Relaxed structures: Ga2Al2PSb3

Films of Ga2Al2PSb3 with (010) faces were cut to different thicknesses. Each has the bulk's composition, and bare surfaces. Indices refer to the conventional cell of the ordered crystal (Cm). The in-plane lattice was held at the bulk's, and all atoms relaxed.

Ga2Al2PSb3 (Cm), relaxed in PBEsol (VASP):
{"group": "Cm", "cell": {"a": 13.973, "b": 4.219, "c": 7.312, "beta": 100.11}, "sites": [["Al", "2a", 0.2416, 0, 0.7246], ["Al", "2a", 0.4957, 0.5, 0.9989], ["Ga", "2a", 0.0156, 0.5, 0.502], ["Ga", "2a", 0.2467, 0.5, 0.274], ["P", "2a", 0.1881, 0.5, 0.5642], ["Sb", "2a", 0.1884, 0, 0.0649], ["Sb", "2a", 0.4347, 0, 0.7993], ["Sb", "2a", 0.4393, 0.5, 0.322]]}

The (010) surface of Ga2Al2PSb3 (Cm), 4.2 Å film, relaxed in HSE06 (VASP):
16
Lattice="7.3359 0.0033 0 -2.4553 13.8043 0 0 0 15.1096" pbc="T T F"
Sb 1.466 0.896 6.117
Sb 6.298 4.477 6.063
Sb 3.803 7.997 6.151
P 1.405 11.334 6.664
Al 1.109 3.323 7.141
Al 5.924 6.828 7.225
Ga 3.366 10.295 7.407
Ga 1.039 13.533 7.364
Ga 4.593 3.393 7.703
Ga 2.267 6.631 7.745
Al 4.696 13.73 7.885
Al -0.118 10.226 7.969
P 2.633 4.432 8.446
Sb 5.031 1.095 8.959
Sb 0.239 7.799 8.992
Sb 5.07 11.379 9.047

The (010) surface of Ga2Al2PSb3 (Cm), 4.2 Å film, relaxed in PBEsol (VASP):
16
Lattice="7.3122 0.0001 0 -2.4534 13.756 0 0 0 15.1096" pbc="T T F"
Sb 1.484 0.901 6.086
Sb 6.275 4.463 6.066
Sb 3.787 7.968 6.155
P 1.403 11.298 6.63
Al 1.1 3.302 7.169
Al 5.896 6.8 7.266
Ga 3.336 10.255 7.415
Ga 1.025 13.477 7.366
Ga 4.563 3.377 7.694
Ga 2.252 6.599 7.744
Al 4.669 13.678 7.844
Al -0.127 10.18 7.941
P 2.629 4.42 8.48
Sb 5.013 1.09 8.955
Sb 0.258 7.779 9.024
Sb 5.048 11.341 9.043

The (010) surface of Ga2Al2PSb3 (Cm), 4.2 Å film, relaxed in r2SCAN (VASP):
16
Lattice="7.3343 0.0019 0 -2.4575 13.8008 0 0 0 15.1096" pbc="T T F"
Sb 1.471 0.89 6.109
Sb 6.293 4.474 6.056
Sb 3.797 8.001 6.156
P 1.406 11.332 6.678
Al 1.109 3.32 7.134
Al 5.921 6.824 7.227
Ga 3.359 10.292 7.417
Ga 1.038 13.529 7.362
Ga 4.588 3.392 7.692
Ga 2.267 6.629 7.748
Al 4.692 13.725 7.883
Al -0.119 10.22 7.976
P 2.634 4.432 8.432
Sb 5.025 1.1 8.953
Sb 0.243 7.791 9.001
Sb 5.064 11.374 9.053

The (010) surface of Ga2Al2PSb3 (Cm), 6.3 Å film, relaxed in HSE06 (VASP):
24
Lattice="7.3359 0.0033 0 -2.4553 13.8043 0 0 0 17.2192" pbc="T T F"
Sb 1.338 0.887 6.154
Sb 6.118 4.254 6.218
Sb 3.461 7.723 6.18
P 1.221 11.229 6.494
Al 5.838 6.794 6.852
Ga 3.303 10.263 6.934
Ga 1.116 13.521 6.911
Al 1.196 3.397 6.999
Al 0.352 0.264 8.61
Sb 5.118 1.011 8.61
Ga 4.961 3.684 8.61
P 2.62 4.421 8.61
Ga 2.604 6.857 8.61
Sb 0.141 7.897 8.61
Al 0.315 10.591 8.61
Sb 5.057 11.386 8.61
Al 1.196 3.397 10.22
Ga 3.303 10.263 10.285
Ga 1.116 13.521 10.308
Al 5.838 6.794 10.367
P 1.221 11.229 10.726
Sb 6.118 4.254 11.001
Sb 3.461 7.723 11.039
Sb 1.338 0.887 11.065

The (010) surface of Ga2Al2PSb3 (Cm), 6.3 Å film, relaxed in PBEsol (VASP):
24
Lattice="7.3122 0.0001 0 -2.4534 13.756 0 0 0 17.2192" pbc="T T F"
Sb 1.354 0.876 6.134
Sb 6.075 4.205 6.213
Sb 3.414 7.693 6.181
P 1.214 11.19 6.476
Al 5.789 6.75 6.874
Ga 1.122 13.471 6.928
Al 1.182 3.377 7.017
Ga 3.28 10.222 6.96
Al 0.401 0.304 8.61
Sb 5.121 1.021 8.61
Ga 4.942 3.689 8.61
P 2.617 4.412 8.61
Ga 2.597 6.833 8.61
Sb 0.138 7.872 8.61
Al 0.338 10.574 8.61
Sb 5.047 11.359 8.61
Al 1.182 3.377 10.202
Al 5.789 6.75 10.345
Ga 3.28 10.222 10.259
Ga 1.122 13.471 10.291
P 1.214 11.19 10.743
Sb 6.075 4.205 11.006
Sb 3.414 7.693 11.038
Sb 1.354 0.876 11.085

The (010) surface of Ga2Al2PSb3 (Cm), 6.3 Å film, relaxed in r2SCAN (VASP):
24
Lattice="7.3343 0.0019 0 -2.4575 13.8008 0 0 0 17.2192" pbc="T T F"
Sb 1.35 0.885 6.145
Sb 6.114 4.243 6.213
Sb 3.445 7.721 6.176
P 1.22 11.23 6.495
Al 5.829 6.789 6.838
Ga 3.294 10.259 6.931
Ga 1.118 13.517 6.912
Al 1.204 3.401 6.994
Al 0.363 0.267 8.61
Sb 5.121 1.011 8.61
Ga 4.959 3.685 8.61
P 2.62 4.422 8.61
Ga 2.594 6.858 8.61
Sb 0.128 7.89 8.61
Al 0.318 10.587 8.61
Sb 5.052 11.376 8.61
Al 1.204 3.401 10.226
Ga 3.294 10.259 10.288
Ga 1.118 13.517 10.307
Al 5.829 6.789 10.381
P 1.22 11.23 10.724
Sb 6.114 4.243 11.007
Sb 3.445 7.721 11.043
Sb 1.35 0.885 11.074

The (010) surface of Ga2Al2PSb3 (Cm), 8.4 Å film, relaxed in HSE06 (VASP):
32
Lattice="7.3359 0.0033 0 -2.4553 13.8043 0 0 0 19.3288" pbc="T T F"
Sb 1.316 0.907 6.063
Sb 3.509 7.72 6.096
Sb 6.108 4.26 6.252
P 1.207 11.214 6.539
Al 5.812 6.783 6.979
Ga 3.276 10.208 7.002
Ga 1.007 13.496 7.006
Al 1.118 3.325 7.148
Al 0.177 0.168 8.371
Ga 2.578 6.794 8.438
Ga 4.848 3.608 8.528
Al 0.267 10.547 8.591
Sb 5.006 11.328 8.623
Sb 4.993 0.942 8.703
P 2.562 4.39 8.685
Sb 0.155 7.87 8.696
Sb 1.383 0.968 10.633
Sb 3.765 7.844 10.626
P 1.334 11.292 10.644
Al 1.495 3.644 10.738
Sb 6.233 4.426 10.706
Ga 3.621 10.511 10.8
Ga 1.351 13.697 10.89
Al -1.05 7.07 10.958
Al -0.11 10.228 12.181
Ga 4.503 3.306 12.327
Ga 2.235 6.594 12.323
Al 4.584 13.685 12.35
P 2.435 4.312 12.79
Sb 4.881 11.162 13.077
Sb 4.737 0.818 13.233
Sb 0.089 7.809 13.266

The (010) surface of Ga2Al2PSb3 (Cm), 8.4 Å film, relaxed in PBEsol (VASP):
32
Lattice="7.3122 0.0001 0 -2.4534 13.756 0 0 0 19.3288" pbc="T T F"
Sb 1.335 0.91 6.02
Sb 3.475 7.685 6.096
Sb 6.071 4.216 6.274
P 1.196 11.181 6.51
Al 5.765 6.739 7.028
Ga 3.243 10.163 7.014
Ga 0.996 13.45 7.019
Al 1.105 3.291 7.189
Al 0.196 0.189 8.335
Ga 2.579 6.766 8.441
Ga 4.827 3.6 8.557
Al 0.274 10.523 8.577
Sb 4.985 11.292 8.608
Sb 4.981 0.942 8.714
P 2.559 4.38 8.704
Sb 0.165 7.845 8.719
Sb 1.391 0.967 10.61
Sb 3.754 7.82 10.615
P 1.333 11.258 10.625
Sb 6.212 4.414 10.72
Al 1.501 3.645 10.752
Ga 3.6 10.478 10.772
Ga 1.352 13.644 10.888
Al -1.031 7.067 10.993
Al -0.121 10.169 12.14
Ga 4.47 3.285 12.314
Ga 2.223 6.572 12.31
Al 4.538 13.617 12.3
P 2.423 4.303 12.819
Sb 4.844 11.094 13.055
Sb 4.702 0.807 13.233
Sb 0.108 7.788 13.309

The (010) surface of Ga2Al2PSb3 (Cm), 8.4 Å film, relaxed in r2SCAN (VASP):
32
Lattice="7.3343 0.0019 0 -2.4575 13.8008 0 0 0 19.3288" pbc="T T F"
Sb 1.324 0.905 6.049
Sb 3.494 7.715 6.095
Sb 6.1 4.248 6.248
P 1.207 11.213 6.54
Al 5.809 6.778 6.961
Ga 3.267 10.202 6.997
Ga 1.007 13.491 6.994
Al 1.127 3.329 7.132
Al 0.182 0.172 8.366
Ga 2.58 6.795 8.446
Ga 4.843 3.609 8.533
Al 0.269 10.546 8.592
Sb 4.999 11.321 8.615
Sb 4.989 0.943 8.693
P 2.56 4.391 8.681
Sb 0.153 7.864 8.688
Sb 1.382 0.964 10.641
Sb 3.76 7.843 10.636
P 1.332 11.292 10.648
Al 1.498 3.645 10.737
Sb 6.228 4.42 10.714
Ga 3.614 10.509 10.796
Ga 1.352 13.695 10.883
Al -1.047 7.072 10.962
Al -0.102 10.229 12.196
Ga 4.496 3.302 12.332
Ga 2.236 6.591 12.335
Al 4.58 13.679 12.368
P 2.436 4.313 12.789
Sb 4.872 11.149 13.08
Sb 4.723 0.815 13.234
Sb 0.095 7.805 13.28

The (010) surface of Ga2Al2PSb3 (Cm), 10.5 Å film, relaxed in HSE06 (VASP):
40
Lattice="7.3359 0.0033 0 -2.4553 13.8043 0 0 0 21.4383" pbc="T T F"
Sb 1.285 0.885 6.115
Sb 3.446 7.694 6.131
Sb 6.099 4.231 6.236
P 1.162 11.176 6.594
Al 5.783 6.762 6.897
Ga 3.24 10.187 7.014
Ga 0.995 13.466 6.972
Al 1.106 3.32 7.161
Al 0.188 0.167 8.456
Ga 4.853 3.596 8.529
Ga 2.539 6.791 8.496
Sb 5.003 0.942 8.599
Sb 0.118 7.864 8.58
Sb 4.989 11.319 8.611
P 2.564 4.386 8.695
Al 0.235 10.529 8.667
Sb 1.391 0.957 10.719
Al 1.498 3.638 10.719
Sb 6.19 4.354 10.719
Al -1.172 6.995 10.719
Sb 3.641 7.795 10.719
Ga 3.559 10.481 10.719
P 1.285 11.276 10.719
Ga 1.357 13.678 10.719
P 2.564 4.386 12.743
Sb 5.003 0.942 12.839
Al 0.235 10.529 12.772
Sb 4.989 11.319 12.828
Ga 4.853 3.596 12.909
Ga 2.539 6.791 12.942
Sb 0.118 7.864 12.858
Al 0.188 0.167 12.982
Al 1.106 3.32 14.278
Ga 3.24 10.187 14.425
Al 5.783 6.762 14.541
Ga 0.995 13.466 14.467
P 1.162 11.176 14.844
Sb 6.099 4.231 15.202
Sb 1.285 0.885 15.323
Sb 3.446 7.694 15.307

The (010) surface of Ga2Al2PSb3 (Cm), 10.5 Å film, relaxed in PBEsol (VASP):
40
Lattice="7.3122 0.0001 0 -2.4534 13.756 0 0 0 21.4383" pbc="T T F"
Sb 1.293 0.874 6.094
Sb 3.409 7.663 6.131
Sb 6.063 4.182 6.241
P 1.15 11.133 6.581
Al 5.739 6.715 6.921
Ga 3.213 10.14 7.039
Ga 0.983 13.41 6.994
Al 1.092 3.288 7.193
Al 0.206 0.187 8.447
Ga 4.831 3.589 8.539
Ga 2.534 6.771 8.499
Sb 4.988 0.946 8.602
Sb 0.12 7.838 8.575
Sb 4.969 11.282 8.611
P 2.562 4.382 8.698
Al 0.242 10.503 8.671
Sb 1.403 0.959 10.719
Al 1.501 3.639 10.719
Sb 6.167 4.329 10.719
Al -1.17 6.978 10.719
Sb 3.618 7.773 10.719
Ga 3.546 10.448 10.719
P 1.288 11.243 10.719
Ga 1.361 13.628 10.719
P 2.562 4.382 12.74
Sb 4.988 0.946 12.836
Al 0.242 10.503 12.768
Sb 4.969 11.282 12.827
Ga 4.831 3.589 12.899
Ga 2.534 6.771 12.939
Sb 0.12 7.838 12.863
Al 0.206 0.187 12.991
Al 1.092 3.288 14.246
Ga 3.213 10.14 14.399
Ga 0.983 13.41 14.445
Al 5.739 6.715 14.517
P 1.15 11.133 14.857
Sb 6.063 4.182 15.198
Sb 1.293 0.874 15.345
Sb 3.409 7.663 15.307

The (010) surface of Ga2Al2PSb3 (Cm), 10.5 Å film, relaxed in r2SCAN (VASP):
40
Lattice="7.3343 0.0019 0 -2.4575 13.8008 0 0 0 21.4383" pbc="T T F"
Sb 1.3 0.88 6.101
Sb 3.429 7.69 6.124
Sb 6.092 4.218 6.227
P 1.162 11.178 6.594
Al 5.773 6.755 6.878
Ga 3.23 10.18 7.006
Ga 0.999 13.461 6.973
Al 1.114 3.321 7.144
Al 0.198 0.17 8.449
Ga 4.847 3.597 8.527
Ga 2.53 6.793 8.497
Sb 5.005 0.944 8.596
Sb 0.107 7.859 8.571
Sb 4.982 11.312 8.602
P 2.56 4.388 8.689
Al 0.236 10.527 8.665
Sb 1.401 0.955 10.719
Al 1.503 3.642 10.719
Sb 6.185 4.347 10.719
Al -1.178 6.992 10.719
Sb 3.632 7.796 10.719
Ga 3.557 10.482 10.719
P 1.286 11.273 10.719
Ga 1.363 13.672 10.719
P 2.56 4.388 12.749
Sb 5.005 0.944 12.842
Al 0.236 10.527 12.773
Sb 4.982 11.312 12.836
Ga 4.847 3.597 12.911
Ga 2.53 6.793 12.941
Sb 0.107 7.859 12.868
Al 0.198 0.17 12.989
Al 1.114 3.321 14.295
Ga 3.23 10.18 14.432
Ga 0.999 13.461 14.465
Al 5.773 6.755 14.56
P 1.162 11.178 14.844
Sb 6.092 4.218 15.212
Sb 1.3 0.88 15.338
Sb 3.429 7.69 15.314
